Relaxed structures: Y2RhAgAl4

In Y2RhAgAl4, every Ag atom was replaced by Cd or Au. Each began in the structure of Y2RhAgAl4, and the atoms and the lattice relaxed within its symmetry.

Y2RhAgAl4 (Amm2), relaxed in PBEsol (our DFT code):
{"group": "Amm2", "cell": {"a": 6.894, "b": 4.275, "c": 10.199}, "sites": [["Ag", "2b", 0.5, 0, 0.8604], ["Al", "4c", 0.1904, 0, 0.7112], ["Al", "4c", 0.297, 0, 0.4294], ["Rh", "2a", 0, 0, 0.2791], ["Y", "2a", 0, 0, 0.9996], ["Y", "2b", 0.5, 0, 0.145]]}

Y2RhAgAl4 (Amm2), relaxed in MS0 (VASP):
{"group": "Amm2", "cell": {"a": 6.952, "b": 4.277, "c": 10.296}, "sites": [["Ag", "2b", 0.5, 0, 0.8595], ["Al", "4c", 0.1899, 0, 0.7127], ["Al", "4c", 0.2975, 0, 0.428], ["Rh", "2a", 0, 0, 0.2802], ["Y", "2a", 0, 0, 0.0002], ["Y", "2b", 0.5, 0, 0.1441]]}

Y2RhAgAl4 (Amm2), relaxed in AM05 (SIESTA):
{"group": "Amm2", "cell": {"a": 6.865, "b": 4.314, "c": 10.136}, "sites": [["Ag", "2b", 0.5, 0, 0.8622], ["Al", "4c", 0.1911, 0, 0.7078], ["Al", "4c", 0.2974, 0, 0.4326], ["Rh", "2a", 0, 0, 0.2774], ["Y", "2a", 0, 0, 0.9965], ["Y", "2b", 0.5, 0, 0.1483]]}

Y2RhCdAl4 (Amm2), relaxed in PBEsol (our DFT code):
{"group": "Amm2", "cell": {"a": 6.853, "b": 4.36, "c": 10.249}, "sites": [["Al", "4c", 0.1866, 0, 0.703], ["Al", "4c", 0.29, 0, 0.4358], ["Cd", "2b", 0.5, 0, 0.8647], ["Rh", "2a", 0, 0, 0.2761], ["Y", "2a", 0, 0, 0.9953], ["Y", "2b", 0.5, 0, 0.1515]]}

Y2RhAuAl4 (Amm2), relaxed in PBEsol (our DFT code):
{"group": "Amm2", "cell": {"a": 6.921, "b": 4.244, "c": 10.219}, "sites": [["Al", "4c", 0.1908, 0, 0.7132], ["Al", "4c", 0.297, 0, 0.4272], ["Au", "2b", 0.5, 0, 0.8591], ["Rh", "2a", 0, 0, 0.2804], ["Y", "2a", 0, 0, 0.0012], ["Y", "2b", 0.5, 0, 0.1436]]}

Y2RhAuAl4 (Amm2), relaxed in MS0 (VASP):
{"group": "Amm2", "cell": {"a": 6.983, "b": 4.236, "c": 10.312}, "sites": [["Al", "4c", 0.1907, 0, 0.7153], ["Al", "4c", 0.2978, 0, 0.4253], ["Au", "2b", 0.5, 0, 0.8582], ["Rh", "2a", 0, 0, 0.2815], ["Y", "2a", 0, 0, 0.0021], ["Y", "2b", 0.5, 0, 0.1423]]}

Y2RhAuAl4 (Amm2), relaxed in AM05 (SIESTA):
{"group": "Amm2", "cell": {"a": 6.895, "b": 4.279, "c": 10.155}, "sites": [["Al", "4c", 0.1914, 0, 0.7099], ["Al", "4c", 0.2973, 0, 0.4305], ["Au", "2b", 0.5, 0, 0.8606], ["Rh", "2a", 0, 0, 0.2789], ["Y", "2a", 0, 0, 0.9984], ["Y", "2b", 0.5, 0, 0.1465]]}
